Computed properties of K6Na6BiSb3 (Cm)

This crystal was built from K3Na3Bi2 (P3m1) by replacing 75% of the Bi by Sb in an ordered pattern.

Method
VASP relaxed the cell in PBEsol, with PBE PAW potentials (Na_pv, K_sv, Sb, Bi_d), a 450 eV cutoff, Gaussian smearing of 0.02 eV. That geometry also served for the hybrid HSE06 (VASP). A copy was also relaxed with the machine-learned potential PET-OMat-S.

Computing times, on virtual CPUs of a shared Intel Xeon server
Method | k-points | One run
PBEsol (VASP) | 5×5×5 | 4.5 min on 8 CPUs
r2SCAN (VASP) | 5×5×5 | 9.2 min on 8 CPUs
HSE06 (VASP) | 3×3×3 | 17 min on 16 CPUs
PET-OMat-S | n/a | under 1 s on 1 CPU
One run is the wall time to compute the 16-atom cell from scratch, at fixed geometry with those k-points, plus any analysis of its bands, orbitals and charges, which differs between methods.

Spin-orbit coupling is left out of the properties listed below, though the crystal holds Bi and Sb.

Properties
Method | Band gap (eV) | Formation energy (eV/atom) | Volume per atom (Å³) | Bulk modulus (GPa)
PBEsol | 0.26 | −0.414 | 35.31 | n/a
HSE06 | 0.76 | n/a | n/a | n/a
PET-OMat-S | n/a | −0.414 | 37.12 | 14

The PBEsol gap is so narrow that the bands may be crossed or inverted.

Stability
At 0 K, PET-OMat-S finds no imaginary vibration at the zone centre.

Structure
The crystal is monoclinic (Cm). Its primitive cell in POSCAR format:
K6Na6BiSb3
1.0
-5.5493 0 0
0 9.6027 -0.0013
2.7747 -4.8 -10.6013
Na K Sb Bi
6 6 3 1
Direct
0.5788 0.912 0.1575
0.0783 0.4117 0.1567
0.4211 0.0878 0.8423
0.9204 0.5868 0.8407
0.1498 0.8132 0.2996
0.6502 0.3204 0.3005
0.9977 0.9971 0.9955
0.4993 0.4997 0.9987
0.8331 0.8327 0.6663
0.3344 0.3347 0.6688
0.7443 0.0755 0.4886
0.2438 0.5797 0.4876
0.6607 0.6613 0.3214
0.9197 0.253 0.8395
0.4189 0.7522 0.8378
0.1606 0.1603 0.3211